Monoclinic Ag3MnF7 from first principles

The starting structure is a calculated one from the Alexandria database (agm005955024).

We optimised the atoms and lattice with plane-wave PBEsol in our DFT code, keeping the symmetry. We then ran the hybrid HSE06 (our DFT code) on the result. For comparison we relaxed it with the machine-learned potential PET-OMat-S.

Computing times, on virtual CPUs of a shared AMD EPYC server
Method | k-points | One run
PBEsol (our DFT code) | 6×6×6 | 2.9 min on 2 CPUs
r2SCAN (VASP) | 6×6×6 | not given
HSE06 (our DFT code) | 4×4×4 | 95 s on 4 CPUs
HSE03 (our DFT code) | 4×4×4 | 90 s on 4 CPUs
PET-OMat-S | n/a | under 1 s on 1 CPU
PBEsol+DMFT (w2dynamics) | 6×6×6 | not given
One run is the wall time to compute the 11-atom cell from scratch, at fixed geometry with those k-points, plus any analysis of its bands, orbitals and charges, which differs between methods. DMFT's k-points and times are for primitive cells, which can have fewer atoms, and one run covers its bands and all the iterations of its loop.

The formation energy's elemental references include antiferromagnetic fcc Mn. Bulk Ag3MnF7 was computed with parallel spins. At its relaxed geometry under PBEsol, the lower of two antiparallel starts ends within 15 meV per magnetic atom, so the true order is left open.

The crystal is monoclinic (Cm). Its primitive cell in fractional coordinates:
a, b, c = 5.565, 5.565, 5.922 Å; α, β, γ = 114.64°, 114.64°, 79.23°
F 0.3942 0.3942 0.2071
F 0.6025 0.6025 0.8069
F 0.9913 0.9913 0.2901
F 0.8456 0.4822 0.2316
F 0.4822 0.8456 0.2316
F 0.1634 0.5345 0.798
F 0.5345 0.1634 0.798
Mn 0.5061 0.5061 0.0184
Ag 0.0541 0.0541 0.9722
Ag 0.7806 0.2289 0.5477
Ag 0.2289 0.7806 0.5477

Property | PBEsol | HSE06 | PET-OMat-S
Band gap (eV) | 1.10 | 2.47 | n/a
Formation energy (eV/atom) | −1.567 | n/a | n/a
Spin moment per atom (μB) | 0.27 | 0.27 | n/a
Volume per atom (Å³) | 13.77 | n/a | 14.96
Bulk modulus (GPa) | 43 | n/a | 29
Shear modulus (GPa) | 10 | n/a | 9

In PBEsol the valence edge is mainly Ag d and F p; the conduction edge is mainly Mn d. r2SCAN in our DFT code has no result, as it relaxes the parent to another structure. Dynamical mean-field theory (PBEsol+DMFT in w2dynamics; U = 6.8 eV and J = 0.76 eV on Mn d; a static U of 12 eV on F p) describes the paramagnet at 600 K. Such results depend on U and J, and a gap is typically 0.6 eV off. The paramagnet is an insulator, whose states are 0% Mn d just below the gap and 73% just above. It has a gap of about 2.1 eV and unscreened d moments of up to 3.0 μB.

At 0 K, PBEsol finds no imaginary vibration at the zone centre.